Relaxed structures: TiO2

Films of TiO2 with (100) faces were cut to different thicknesses. Each has the bulk's composition, and bare surfaces. The in-plane lattice was held at the bulk's, and all atoms relaxed.

The (100) surface of TiO2 (I41/amd), 3.8 Å film, relaxed in PBE (Quantum ESPRESSO):
12
Lattice="9.698 0 0 0 3.802 0 0 0 14.901" pbc="T T F"
O 0.634 0 6.353
O 6.639 1.901 6.353
O 4.447 0 6.599
O 2.827 1.901 6.599
Ti 2.432 0 6.88
Ti 4.841 1.901 6.88
Ti 9.69 0 8.021
Ti 7.281 1.901 8.021
O 7.676 0 8.302
O 9.296 1.901 8.302
O 1.79 0 8.548
O 5.483 1.901 8.548

The (100) surface of TiO2 (I41/amd), 5.7 Å film, relaxed in PBE (Quantum ESPRESSO):
18
Lattice="9.698 0 0 0 3.802 0 0 0 16.802" pbc="T T F"
O 4.498 0 6.181
O 2.776 1.901 6.181
O 0.609 0 6.621
Ti 2.409 0 6.585
Ti 4.864 1.901 6.585
O 6.665 1.901 6.621
O 2.491 0 8.401
O 7.719 0 8.401
Ti 9.667 0 8.401
O 4.782 1.901 8.401
Ti 7.305 1.901 8.401
O 9.252 1.901 8.401
O 0.609 0 10.181
Ti 2.409 0 10.217
Ti 4.864 1.901 10.217
O 6.665 1.901 10.181
O 4.498 0 10.621
O 2.776 1.901 10.621

The (100) surface of TiO2 (I41/amd), 7.6 Å film, relaxed in PBE (Quantum ESPRESSO):
24
Lattice="9.698 0 0 0 3.802 0 0 0 18.703" pbc="T T F"
O 0.611 0 6.444
O 4.454 0 6.383
O 2.819 1.901 6.383
O 6.662 1.901 6.444
Ti 2.427 0 6.721
Ti 4.847 1.901 6.721
O 7.697 0 8.243
Ti 9.696 0 8.173
Ti 7.275 1.901 8.173
O 9.275 1.901 8.243
O 2.072 0 8.481
O 5.201 1.901 8.481
O 0.352 0 10.222
O 6.921 1.901 10.222
Ti 2.426 0 10.53
O 4.425 0 10.461
O 2.848 1.901 10.461
Ti 4.847 1.901 10.53
Ti 9.696 0 11.983
Ti 7.276 1.901 11.983
O 1.813 0 12.259
O 7.668 0 12.32
O 5.46 1.901 12.259
O 9.303 1.901 12.32
